Relaxed structures: ZnGeO3

In ZnGeO3, every Ge atom was replaced by Si, Sn or Hf. Each began in the structure of ZnGeO3, and the atoms and the lattice relaxed within its symmetry.

ZnGeO3 (Amm2), relaxed in PBEsol (VASP):
{"group": "Amm2", "cell": {"a": 3.014, "b": 5.569, "c": 8.519}, "sites": [["Ge", "2b", 0.5, 0, 0.6329], ["O", "2a", 0, 0, 0.7526], ["O", "4e", 0.5, 0.2348, 0.0268], ["Zn", "2a", 0, 0, 0.9999]]}

ZnGeO3 (Amm2), relaxed in SOGGA (VASP):
{"group": "Amm2", "cell": {"a": 3.007, "b": 5.562, "c": 8.506}, "sites": [["Ge", "2b", 0.5, 0, 0.6328], ["O", "2a", 0, 0, 0.7527], ["O", "4e", 0.5, 0.235, 0.0266], ["Zn", "2a", 0, 0, 0.0002]]}

ZnGeO3 (Amm2), relaxed in WC (GPAW):
{"group": "Amm2", "cell": {"a": 3.016, "b": 5.581, "c": 8.56}, "sites": [["Ge", "2b", 0.5, 0, 0.6331], ["O", "2a", 0, 0, 0.7539], ["O", "4e", 0.5, 0.2334, 0.026], ["Zn", "2a", 0, 0, 0]]}

ZnGeO3 (Amm2), relaxed in LDA (SIESTA):
{"group": "Amm2", "cell": {"a": 3.017, "b": 5.539, "c": 8.304}, "sites": [["Ge", "2b", 0.5, 0, 0.6328], ["O", "2a", 0, 0, 0.7553], ["O", "4e", 0.5, 0.2333, 0.0229], ["Zn", "2a", 0, 0, 0.005]]}

ZnSiO3 (Amm2), relaxed in PBEsol (VASP):
{"group": "Amm2", "cell": {"a": 2.89, "b": 5.43, "c": 8.321}, "sites": [["O", "2a", 0, 0, 0.7427], ["O", "4e", 0.5, 0.2473, 0.0319], ["Si", "2b", 0.5, 0, 0.633], ["Zn", "2a", 0, 0, 0.9995]]}

ZnSiO3 (Amm2), relaxed in SOGGA (VASP):
{"group": "Amm2", "cell": {"a": 2.885, "b": 5.428, "c": 8.312}, "sites": [["O", "2a", 0, 0, 0.743], ["O", "4e", 0.5, 0.2473, 0.0317], ["Si", "2b", 0.5, 0, 0.633], ["Zn", "2a", 0, 0, 0.9996]]}

ZnSiO3 (Amm2), relaxed in WC (GPAW):
{"group": "Amm2", "cell": {"a": 2.893, "b": 5.429, "c": 8.342}, "sites": [["O", "2a", 0, 0, 0.7435], ["O", "4e", 0.5, 0.2466, 0.0316], ["Si", "2b", 0.5, 0, 0.6331], ["Zn", "2a", 0, 0, 0.9992]]}

ZnSiO3 (Amm2), relaxed in r2SCAN (GPAW):
{"group": "Amm2", "cell": {"a": 2.889, "b": 5.427, "c": 8.289}, "sites": [["O", "2a", 0, 0, 0.7425], ["O", "4e", 0.5, 0.2475, 0.0315], ["Si", "2b", 0.5, 0, 0.6329], ["Zn", "2a", 0, 0, 0.0005]]}

ZnSnO3 (Amm2), relaxed in PBEsol (VASP):
{"group": "Amm2", "cell": {"a": 3.197, "b": 5.862, "c": 8.896}, "sites": [["O", "2a", 0, 0, 0.7657], ["O", "4e", 0.5, 0.216, 0.0213], ["Sn", "2b", 0.5, 0, 0.6332], ["Zn", "2a", 0, 0, 0.9975]]}

ZnSnO3 (Amm2), relaxed in SOGGA (VASP):
{"group": "Amm2", "cell": {"a": 3.191, "b": 5.853, "c": 8.886}, "sites": [["O", "2a", 0, 0, 0.7659], ["O", "4e", 0.5, 0.2161, 0.0211], ["Sn", "2b", 0.5, 0, 0.6332], ["Zn", "2a", 0, 0, 0.9978]]}

ZnSnO3 (Amm2), relaxed in WC (GPAW):
{"group": "Amm2", "cell": {"a": 3.188, "b": 5.849, "c": 8.894}, "sites": [["O", "2a", 0, 0, 0.7654], ["O", "4e", 0.5, 0.2166, 0.0215], ["Sn", "2b", 0.5, 0, 0.6333], ["Zn", "2a", 0, 0, 0.9972]]}

ZnSnO3 (Amm2), relaxed in r2SCAN (GPAW):
{"group": "Amm2", "cell": {"a": 3.191, "b": 5.861, "c": 8.824}, "sites": [["O", "2a", 0, 0, 0.7641], ["O", "4e", 0.5, 0.2175, 0.0221], ["Sn", "2b", 0.5, 0, 0.6331], ["Zn", "2a", 0, 0, 0.9977]]}

ZnSnO3 (Amm2), relaxed in LDA (SIESTA):
{"group": "Amm2", "cell": {"a": 3.201, "b": 5.84, "c": 8.689}, "sites": [["O", "2a", 0, 0, 0.7679], ["O", "4e", 0.5, 0.2137, 0.0185], ["Sn", "2b", 0.5, 0, 0.6325], ["Zn", "2a", 0, 0, 0.0017]]}

ZnHfO3 (Amm2), unstable to distortion according to a learned potential, relaxed in PBEsol (VASP):
{"group": "Amm2", "cell": {"a": 3.255, "b": 5.702, "c": 9.031}, "sites": [["Hf", "2b", 0.5, 0, 0.6429], ["O", "2a", 0, 0, 0.7641], ["O", "4e", 0.5, 0.2257, 0.0204], ["Zn", "2a", 0, 0, 0.9913]]}

ZnHfO3 (Amm2), unstable to distortion according to a learned potential, relaxed in SOGGA (VASP):
{"group": "Amm2", "cell": {"a": 3.25, "b": 5.694, "c": 9.019}, "sites": [["Hf", "2b", 0.5, 0, 0.6429], ["O", "2a", 0, 0, 0.7643], ["O", "4e", 0.5, 0.2257, 0.0202], ["Zn", "2a", 0, 0, 0.9915]]}

ZnHfO3 (Amm2), unstable to distortion according to a learned potential, relaxed in WC (GPAW):
{"group": "Amm2", "cell": {"a": 3.256, "b": 5.717, "c": 9.075}, "sites": [["Hf", "2b", 0.5, 0, 0.6426], ["O", "2a", 0, 0, 0.7653], ["O", "4e", 0.5, 0.2247, 0.02], ["Zn", "2a", 0, 0, 0.991]]}

ZnHfO3 (Amm2), unstable to distortion according to a learned potential, relaxed in r2SCAN (GPAW):
{"group": "Amm2", "cell": {"a": 3.265, "b": 5.734, "c": 9.018}, "sites": [["Hf", "2b", 0.5, 0, 0.6424], ["O", "2a", 0, 0, 0.7649], ["O", "4e", 0.5, 0.225, 0.0201], ["Zn", "2a", 0, 0, 0.9914]]}

ZnSiO3 (Amm2), held on the lattice of ZnGeO3, relaxed in PBEsol (VASP):
{"group": "Amm2", "cell": {"a": 3.014, "b": 5.569, "c": 8.519}, "sites": [["O", "2a", 0, 0, 0.7344], ["O", "4e", 0.5, 0.2449, 0.036], ["Si", "2b", 0.5, 0, 0.6307], ["Zn", "2a", 0, 0, 0.0019]]}

ZnSiO3 (Amm2), held on the lattice of ZnGeO3, relaxed in SOGGA (VASP):
{"group": "Amm2", "cell": {"a": 3.007, "b": 5.562, "c": 8.506}, "sites": [["O", "2a", 0, 0, 0.7349], ["O", "4e", 0.5, 0.2449, 0.0358], ["Si", "2b", 0.5, 0, 0.6308], ["Zn", "2a", 0, 0, 0.0018]]}

ZnSiO3 (Amm2), held on the lattice of ZnGeO3, relaxed in WC (GPAW):
{"group": "Amm2", "cell": {"a": 3.016, "b": 5.58, "c": 8.559}, "sites": [["O", "2a", 0, 0, 0.7348], ["O", "4e", 0.5, 0.2444, 0.0358], ["Si", "2b", 0.5, 0, 0.6305], ["Zn", "2a", 0, 0, 0.002]]}

ZnSiO3 (Amm2), held on the lattice of ZnGeO3, relaxed in r2SCAN (GPAW):
{"group": "Amm2", "cell": {"a": 3.007, "b": 5.579, "c": 8.5}, "sites": [["O", "2a", 0, 0, 0.7341], ["O", "4e", 0.5, 0.2457, 0.0357], ["Si", "2b", 0.5, 0, 0.6304], ["Zn", "2a", 0, 0, 0.003]]}
